Relaxed structures: Ti2Cl3Br3

In a sheet of Ti2Cl3Br3, one Ti atom in 8 was replaced by Ru, Sn or Pb. All runs used one cell of 32 atoms, in which the atoms and the in-plane lattice relaxed.

A sheet of Ti2Cl3Br3, spin-polarized, relaxed in PBE:
32
Lattice="12.7047 0 0 -6.3524 11.0026 0 0 0 15.9061" pbc="T T F"
Br 4.173 0 6.505
Br 10.525 0 6.505
Br 1.09 1.888 6.505
Br 7.442 1.888 6.505
Br -2.086 3.614 6.505
Br 4.266 3.614 6.505
Br 0.996 5.501 6.505
Br 7.349 5.501 6.505
Br -2.086 7.389 6.505
Br 4.266 7.389 6.505
Br -5.262 9.115 6.505
Br 1.09 9.115 6.505
Ti 3.176 1.834 8.027
Ti 9.529 1.834 8.027
Ti 0 3.668 8.027
Ti 6.352 3.668 8.027
Ti 0 7.335 8.027
Ti 6.352 7.335 8.027
Ti -3.176 9.169 8.027
Ti 3.176 9.169 8.027
Cl 2.354 0 9.403
Cl 8.706 0 9.403
Cl -1.177 2.038 9.403
Cl 5.175 2.038 9.403
Cl 1.999 3.463 9.403
Cl 8.352 3.463 9.403
Cl -0.822 5.501 9.403
Cl 5.53 5.501 9.403
Cl -4.353 7.54 9.403
Cl 1.999 7.54 9.403
Cl -1.177 8.964 9.403
Cl 5.175 8.964 9.403

Ru substituting for Ti in a sheet of Ti2Cl3Br3, 1 in 8, spin-polarized, relaxed in PBE:
32
Lattice="12.5266 0.1116 0 -6.1667 10.8554 0 0 0 15.9061" pbc="T T F"
Br 1.055 1.86 6.316
Br 7.274 5.47 6.421
Br -1.947 7.341 6.384
Br 4.205 10.894 6.403
Br 7.414 1.949 6.52
Br 4.169 3.651 6.513
Br 4.249 7.344 6.511
Br 7.394 9.074 6.543
Br 4.061 0.085 6.564
Br -1.909 3.55 6.606
Br 1.12 5.436 6.579
Br 1.116 9.093 6.59
Ti 9.486 1.779 8.044
Ti 2.816 2.065 8.007
Ru 0.235 3.529 7.969
Ti 6.317 3.766 8.04
Ti 6.273 7.225 8.026
Ti -0.028 7.259 8.025
Ti -2.973 9.052 8.013
Ti 3.25 9.209 8.063
Cl 2.241 0.116 9.311
Cl -1.001 1.886 9.278
Cl 5.023 2.112 9.273
Cl -0.724 5.347 9.298
Cl 8.327 7.496 9.311
Cl 8.289 3.498 9.391
Cl 2.027 7.531 9.374
Cl 5.198 8.95 9.427
Cl 8.599 0.103 9.508
Cl 2.033 3.593 9.524
Cl 5.489 5.525 9.507
Cl -1.152 8.82 9.537

Sn substituting for Ti in a sheet of Ti2Cl3Br3, 1 in 8, spin-polarized, relaxed in PBE:
32
Lattice="13.0155 0 0 -6.5078 11.2718 0 0 0 15.9061" pbc="T T F"
Br 7.607 1.915 6.448
Br 4.454 3.659 6.444
Br -2.142 7.664 6.444
Br 1.109 9.362 6.448
Br 4.195 11.221 6.444
Br -2.208 11.266 6.448
Br 7.491 5.624 6.538
Br 4.379 7.609 6.538
Br -5.362 9.311 6.538
Br 1.35 1.933 6.579
Br 10.761 3.5 6.579
Br 0.905 5.838 6.579
Ti 9.703 1.657 8.04
Ti 3.475 1.939 8.04
Ti 6.5 3.652 8.001
Ti 6.508 7.515 8.021
Ti -0.163 7.676 8.04
Ti -3.159 9.439 8.001
Ti 3.167 9.453 8.001
Sn 0 3.757 8.233
Cl 2.538 0.047 9.324
Cl 8.533 3.415 9.324
Cl 5.781 5.577 9.345
Cl 1.945 7.81 9.324
Cl -4.467 7.854 9.345
Cl 5.193 9.112 9.345
Cl 5.522 1.937 9.361
Cl -1.185 9.45 9.361
Cl 2.17 11.156 9.361
Cl 11.444 1.688 9.54
Cl 2.577 3.431 9.54
Cl -1.006 6.153 9.54

Pb substituting for Ti in a sheet of Ti2Cl3Br3, 1 in 8, spin-polarized, relaxed in PBE:
32
Lattice="13.0528 0 0 -6.5264 11.3041 0 0 0 15.9061" pbc="T T F"
Br 7.616 1.917 6.443
Br 1.115 9.402 6.443
Br -2.205 11.289 6.443
Br 4.465 3.669 6.456
Br 7.503 5.64 6.533
Br 4.396 7.638 6.533
Br -2.147 7.685 6.456
Br -5.373 9.33 6.533
Br 4.208 11.254 6.456
Br 1.391 1.912 6.558
Br 10.75 3.491 6.558
Br 0.912 5.901 6.558
Ti 9.707 1.669 8.032
Ti 3.491 1.92 8.032
Ti 6.517 3.665 7.997
Ti 6.526 7.536 8.008
Ti -0.145 7.715 8.032
Ti -3.17 9.463 7.997
Ti 3.179 9.48 7.997
Pb 0 3.768 8.306
Cl 2.551 0.034 9.324
Cl 5.547 1.925 9.34
Cl 8.544 3.426 9.324
Cl 5.803 5.594 9.34
Cl 1.958 7.844 9.324
Cl -4.483 7.881 9.34
Cl 5.206 9.133 9.34
Cl -1.178 9.493 9.34
Cl 2.157 11.189 9.34
Cl 11.427 1.672 9.578
Cl 2.628 3.408 9.578
Cl -1.002 6.224 9.578
